Ti2SnSe6 (P-31m)

Ti2SnSe6 was built from Hf2SnSe6 (P-31m; itself made from HfSe2 by substitution) by replacing Hf by Ti.

How was it computed?
The geometry is from r2SCAN+D3(BJ) (VASP, 450 eV cutoff) under symmetry constraints. Single-point runs followed with LDA (GPAW). Values from rev-vdW-DF2 (VASP) follow a separate relaxation.

Computing times, on virtual CPUs of a shared Intel Xeon server
Method | k-points | One run
r2SCAN+D3(BJ) (VASP) | 6×6×5 | not given
rev-vdW-DF2 (VASP) | 6×6×5 | not given
LDA (GPAW) | 6×6×5 | 2.4 min on 2 CPUs
One run is the wall time to compute the 9-atom cell from scratch, at fixed geometry with those k-points, plus any analysis of its bands, orbitals and charges, which differs between methods.

The density of states is a broadened average over interpolated bands, and can be 20% or more from the value at the Fermi level itself.

Where are the atoms?
The crystal is trigonal (P-31m). Its primitive cell in POSCAR format:
Ti2SnSe6
1.0
6.3554 0 0
-3.1777 5.504 0
0 0 6.0406
Se Sn Ti
6 1 2
Direct
0 0.6509 0.7473
0.6509 0.6509 0.2527
0.6509 0 0.7473
0.3491 0 0.2527
0.3491 0.3491 0.7473
0 0.3491 0.2527
0 0 0
0.6667 0.3333 0
0.3333 0.6667 0

What does the calculation predict?
Property | r2SCAN+D3(BJ) | rev-vdW-DF2 | LDA
Formation energy (eV/atom) | −0.952 | −0.816 | n/a
Volume per atom (Å³) | 23.48 | 23.23 | n/a
Bulk modulus (GPa) | 36 | 36 | n/a
Density of states at E_F (states/eV per atom) | 0.21 | 0.40 | 0.38
Shear modulus (GPa) | 20 | 17 | n/a
Highest phonon at Γ (cm⁻¹) | n/a | 273 | n/a

It has no band gap in r2SCAN+D3(BJ), and the states at the Fermi level are mainly Se p and Ti d.

What is known of its stability?
At 0 K, rev-vdW-DF2 finds no imaginary vibration at the zone centre.